Crystal record: NbSeS4 (C2/c)

NbSeS4 was derived from SeS2 (C2) by replacing 50% of the Se by Nb in an ordered pattern.

Our DFT code relaxed the cell in r2SCAN+D3(BJ), with our DFT code's soft PAW datasets, plane waves to 500 eV, Gaussian smearing of 0.1 eV. A copy was also relaxed with the hybrid HSE06+D3(BJ) (our DFT code).

Computing times, on virtual CPUs of a shared AMD EPYC server
Method | k-points | One run
r2SCAN+D3(BJ) (our DFT code) | 5×5×4 | 91 s on 1 CPU
r2SCAN+D3(BJ) (VASP) | 5×5×4 | not given
rSCAN (VASP) | 5×5×4 | not given
HISS (our DFT code) | 3×3×3 | 84 s on 2 CPUs
HSE06+D3(BJ) (our DFT code) | 5×5×4 | 1.8 min on 4 CPUs
One run is the wall time to compute the 12-atom cell from scratch, at fixed geometry with those k-points, plus any analysis of its bands, orbitals and charges, which differs between methods.

An atom moved by 0.9 Å as the cell relaxed, so its bonds may not be those that it was built with. The cell's proportions changed by 35% as it relaxed. A machine-learned potential finds that this structure, once disturbed, distorts and gains at least 10 meV per atom. The formation energy's elemental references include the S8 molecule. HSE06+D3(BJ) (our DFT code): In tests on layered crystals, this functional made a layer's own lattice about 1% too small, and put the layers about 3% too close. HSE06+D3(BJ) tends to make a metal's bands too wide and its moments too large, so a GGA is often nearer to measurement. The density of states is a broadened average over interpolated bands, and can be 20% or more from the value at the Fermi level itself.

The crystal is monoclinic, C2/c (No. 15), with a = 11.335 Å, b = 7.309 Å, c = 6.616 Å, β = 90.5°. Its sites are S 8f (0.1261, 0.395, 0.059), 8f (0.1220, 0.140, 0.628); Nb 4e (0, 0.578, 1/4); Se 4e (0, 0.057, 1/4).

Property | r2SCAN+D3(BJ) | HSE06+D3(BJ)
Formation energy (eV/atom) | −0.518 | −0.468
Volume per atom (Å³) | 22.84 | 21.31
Density of states within 0.4 eV of E_F (states/eV per atom) | 0.31 | 0.25

It has no band gap in r2SCAN+D3(BJ), and the states at the Fermi level are mainly Nb d and S p. It has none in HSE06+D3(BJ) either.

At 0 K, r2SCAN+D3(BJ) finds it unstable, with imaginary vibration at the zone centre (down to 77i cm⁻¹).